Computed properties of Li4AgAuF10 (Amm2)

This crystal was modelled from Li2AgF5 (Cmcm) by replacing 50% of the Ag by Au in an ordered pattern.

Structure relaxed by PBE in a DFT program. Also run on that structure: the hybrid HSEsol. Relaxed separately: the machine-learned potential PET-MAD-S 1.6.

Computing times, on virtual CPUs of a shared Intel Xeon (Granite Rapids) server
Method | k-points | One run
PBE | 6×6×3 | 2.3 min on 1 CPU
r2SCAN+SOC | 6×6×3 | 10 min on 2 CPUs
HSEsol | 4×4×2 | 4 min on 4 CPUs
PET-MAD-S 1.6 | n/a | under 1 s on 1 CPU
One run is the wall time to compute the 16-atom cell from scratch, at fixed geometry with those k-points, plus any analysis of its bands, orbitals and charges, which differs between methods.

A machine-learned potential finds that this structure, once disturbed, distorts and gains at least 13 meV per atom.

The crystal is orthorhombic (Amm2). Its primitive cell in extended XYZ format, in Å:
16
Lattice="2.3608 -5.2133 0 2.3608 5.2133 0 0 0 9.7441" pbc="T T T"
Li 2.361 -3.988 3.973
Li 2.361 -3.988 0.899
Li 2.361 4.001 8.893
Li 2.361 4.001 5.723
F 2.361 -1.792 8.767
F 2.361 -1.792 5.849
F 2.361 -4.462 8.747
F 2.361 -4.462 5.869
F 2.361 -3.062 2.436
F 2.361 3.234 7.308
F 2.361 4.448 3.835
F 2.361 4.448 1.037
F 2.361 1.73 0.996
F 2.361 1.73 3.876
Au 2.361 -3.106 7.308
Ag 2.361 3.059 2.436

Li has 3 F at 1.76 to 1.99 Å; Ag has 6 F at 1.96 to 2.53 Å; Au has 4 F at 1.96 to 1.98 Å.

Property | Method and value
Band gap (eV) | PBE gives 0.32, HSEsol gives 1.92
Formation energy (eV/atom) | PBE gives −1.974, PET-MAD-S 1.6 gives −2.140
Volume per atom (Å³) | PBE gives 14.99, PET-MAD-S 1.6 gives 13.46

In PBE the gap is indirect; the valence edge is mainly F p and Au d; the conduction edge is mainly F p and Ag d.

At 0 K, PBE finds it unstable, with imaginary vibration at the zone centre (down to 174i cm⁻¹).